Relaxed structures: CoNi6Ga

In CoNi6Ga, every Co atom was replaced by Al, Ti, Ge or Ta. Each began in the structure of CoNi6Ga, and the atoms and the lattice relaxed within its symmetry.

CoNi6Ga (P4/mmm), spin-polarized, relaxed in PBEsol (VASP):
{"group": "P4/mmm", "cell": {"a": 3.496, "c": 7.0}, "sites": [["Co", "1a", 0, 0, 0], ["Ga", "1b", 0, 0, 0.5], ["Ni", "1c", 0.5, 0.5, 0], ["Ni", "1d", 0.5, 0.5, 0.5], ["Ni", "4i", 0, 0.5, 0.2428]]}

AlNi6Ga (P4/mmm), spin-polarized, relaxed in r2SCAN (our DFT code):
{"group": "P4/mmm", "cell": {"a": 3.532, "c": 7.066}, "sites": [["Al", "1a", 0, 0, 0], ["Ga", "1b", 0, 0, 0.5], ["Ni", "1c", 0.5, 0.5, 0], ["Ni", "1d", 0.5, 0.5, 0.5], ["Ni", "4i", 0, 0.5, 0.2492]]}

TiNi6Ga (P4/mmm), relaxed in r2SCAN (our DFT code):
{"group": "P4/mmm", "cell": {"a": 3.568, "c": 7.035}, "sites": [["Ga", "1b", 0, 0, 0.5], ["Ni", "1c", 0.5, 0.5, 0], ["Ni", "1d", 0.5, 0.5, 0.5], ["Ni", "4i", 0, 0.5, 0.2521], ["Ti", "1a", 0, 0, 0]]}

TiNi6Ga (P4/mmm), relaxed in PBEsol (VASP):
{"group": "P4/mmm", "cell": {"a": 3.555, "c": 7.03}, "sites": [["Ga", "1b", 0, 0, 0.5], ["Ni", "1c", 0.5, 0.5, 0], ["Ni", "1d", 0.5, 0.5, 0.5], ["Ni", "4i", 0, 0.5, 0.2513], ["Ti", "1a", 0, 0, 0]]}

GeNi6Ga (P4/mmm), spin-polarized, relaxed in r2SCAN (our DFT code):
{"group": "P4/mmm", "cell": {"a": 3.536, "c": 7.074}, "sites": [["Ga", "1b", 0, 0, 0.5], ["Ge", "1a", 0, 0, 0], ["Ni", "1c", 0.5, 0.5, 0], ["Ni", "1d", 0.5, 0.5, 0.5], ["Ni", "4i", 0, 0.5, 0.2488]]}

GeNi6Ga (P4/mmm), spin-polarized, relaxed in PBEsol (VASP):
{"group": "P4/mmm", "cell": {"a": 3.528, "c": 7.057}, "sites": [["Ga", "1b", 0, 0, 0.5], ["Ge", "1a", 0, 0, 0], ["Ni", "1c", 0.5, 0.5, 0], ["Ni", "1d", 0.5, 0.5, 0.5], ["Ni", "4i", 0, 0.5, 0.2484]]}

TiNi6Ga (P4/mmm), held on the lattice of CoNi6Ga, relaxed in r2SCAN (our DFT code):
{"group": "P4/mmm", "cell": {"a": 3.507, "c": 7.062}, "sites": [["Ga", "1b", 0, 0, 0.5], ["Ni", "1c", 0.5, 0.5, 0], ["Ni", "1d", 0.5, 0.5, 0.5], ["Ni", "4i", 0, 0.5, 0.252], ["Ti", "1a", 0, 0, 0]]}

TiNi6Ga (P4/mmm), held on the lattice of CoNi6Ga, relaxed in PBEsol (VASP):
{"group": "P4/mmm", "cell": {"a": 3.496, "c": 7.0}, "sites": [["Ga", "1b", 0, 0, 0.5], ["Ni", "1c", 0.5, 0.5, 0], ["Ni", "1d", 0.5, 0.5, 0.5], ["Ni", "4i", 0, 0.5, 0.2514], ["Ti", "1a", 0, 0, 0]]}
